Relaxed structures: BaSrTi2O6

In BaSrTi2O6, one O atom in 24 (6-fold site) was replaced by N, F or P. All runs used one cell of 40 atoms, in which the atoms and the lattice relaxed.

N substituting for O (6-fold site) in BaSrTi2O6 (I4mm), 1 in 24, spin-polarized, relaxed in PBEsol (Quantum ESPRESSO):
{"group": "Fmm2", "cell": {"a": 11.115, "b": 11.137, "c": 15.91}, "sites": [["Ba", "8c", 0, 0.2473, 0.6444], ["Ba", "8d", 0.2499, 0, 0.3943], ["N", "4a", 0, 0, 0.1422], ["O", "4a", 0, 0, 0.393], ["O", "4a", 0, 0, 0.64], ["O", "4a", 0, 0, 0.8886], ["O", "8b", 0.25, 0.25, 0.1402], ["O", "8b", 0.25, 0.25, 0.3903], ["O", "16e", 0.124, 0.1261, 0.0156], ["O", "16e", 0.125, 0.1254, 0.2672], ["O", "16e", 0.125, 0.1256, 0.5163], ["O", "16e", 0.1259, 0.1245, 0.7655], ["Sr", "8c", 0, 0.2488, 0.3965], ["Sr", "8d", 0.2495, 0, 0.6464], ["Ti", "4a", 0, 0, 0.0202], ["Ti", "4a", 0, 0, 0.2712], ["Ti", "4a", 0, 0, 0.5201], ["Ti", "4a", 0, 0, 0.7715], ["Ti", "8b", 0.25, 0.25, 0.0226], ["Ti", "8b", 0.25, 0.25, 0.2727]]}

F substituting for O (6-fold site) in BaSrTi2O6 (I4mm), 1 in 24, spin-polarized, relaxed in PBEsol (Quantum ESPRESSO):
{"group": "Fmm2", "cell": {"a": 11.122, "b": 11.138, "c": 15.858}, "sites": [["Ba", "8c", 0, 0.2499, 0.1068], ["Ba", "8d", 0.2498, 0, 0.8568], ["F", "4a", 0, 0, 0.8571], ["O", "4a", 0, 0, 0.1075], ["O", "4a", 0, 0, 0.3571], ["O", "4a", 0, 0, 0.6068], ["O", "8b", 0.25, 0.25, 0.1076], ["O", "8b", 0.25, 0.25, 0.3576], ["O", "16e", 0.1236, 0.124, 0.7334], ["O", "16e", 0.1237, 0.1239, 0.9811], ["O", "16e", 0.1248, 0.1248, 0.2323], ["O", "16e", 0.1249, 0.1247, 0.4821], ["Sr", "8c", 0, 0.2474, 0.3566], ["Sr", "8d", 0.2499, 0, 0.1066], ["Ti", "4a", 0, 0, 0.2351], ["Ti", "4a", 0, 0, 0.4794], ["Ti", "4a", 0, 0, 0.7224], ["Ti", "4a", 0, 0, 0.9919], ["Ti", "8b", 0.25, 0.25, 0.2311], ["Ti", "8b", 0.25, 0.25, 0.4804]]}

P substituting for O (6-fold site) in BaSrTi2O6 (I4mm), 1 in 24, spin-polarized, relaxed in PBEsol (Quantum ESPRESSO):
{"group": "Fmm2", "cell": {"a": 11.089, "b": 11.127, "c": 16.598}, "sites": [["Ba", "8c", 0, 0.2419, 0.6461], ["Ba", "8d", 0.2485, 0, 0.3956], ["O", "4a", 0, 0, 0.3983], ["O", "4a", 0, 0, 0.639], ["O", "4a", 0, 0, 0.883], ["O", "8b", 0.25, 0.25, 0.1351], ["O", "8b", 0.25, 0.25, 0.388], ["O", "16e", 0.1233, 0.129, 0.0055], ["O", "16e", 0.1242, 0.127, 0.2745], ["O", "16e", 0.1248, 0.1245, 0.5172], ["O", "16e", 0.1265, 0.1232, 0.763], ["P", "4a", 0, 0, 0.1414], ["Sr", "8c", 0, 0.2448, 0.4002], ["Sr", "8d", 0.2365, 0, 0.6504], ["Ti", "4a", 0, 0, 0.0032], ["Ti", "4a", 0, 0, 0.2844], ["Ti", "4a", 0, 0, 0.5229], ["Ti", "4a", 0, 0, 0.7712], ["Ti", "8b", 0.25, 0.25, 0.024], ["Ti", "8b", 0.25, 0.25, 0.2784]]}
